Computed properties of Ge3SSe5 (P3m1)

Ge3SSe5 was modelled from Sn3SSe5 (P3m1; itself made from SnSe2 by substitution) by replacing Sn by Ge.

How was it computed?
VASP relaxed the cell in rev-vdW-DF2, with PBE PAW potentials (S, Ge_d, Se), a 500 eV cutoff, Gaussian smearing of 0.1 eV. That geometry also served for r2SCAN (GPAW).

Computing times, on virtual CPUs of a shared server
Method | k-points | One run
rev-vdW-DF2 (VASP) | 10×10×2 | not given
r2SCAN (GPAW) | 10×10×2 | 3.7 min on 2 CPUs
One run is the wall time to compute the 9-atom cell from scratch, at fixed geometry with those k-points, plus any analysis of its bands, orbitals and charges, which differs between methods.

The density of states is a broadened average over interpolated bands, and can be 20% or more from the value at the Fermi level itself. The formation energy's elemental references include the S8 molecule.

Where are the atoms?
The crystal is trigonal (P3m1). Its primitive cell in POSCAR format:
Ge3SSe5
1.0
-1.7943 3.1079 0
-1.7943 -3.1079 0
0 0 18.0899
S Se Ge
1 5 3
Direct
0 0 0.7487
0.6667 0.3333 0.9113
0 0 0.4188
0.6667 0.3333 0.5885
0 0 0.0813
0.6667 0.3333 0.2488
0.3333 0.6667 0.996
0.3333 0.6667 0.6726
0.3333 0.6667 0.3339

What does the calculation predict?
Formation energy (eV/atom): rev-vdW-DF2 gives −0.153
Volume per atom (Å³): rev-vdW-DF2 gives 22.42
Density of states at E_F (states/eV per atom): rev-vdW-DF2 gives 0.26, r2SCAN gives 0.15

It has no band gap in rev-vdW-DF2, and the states at the Fermi level are mainly Se p.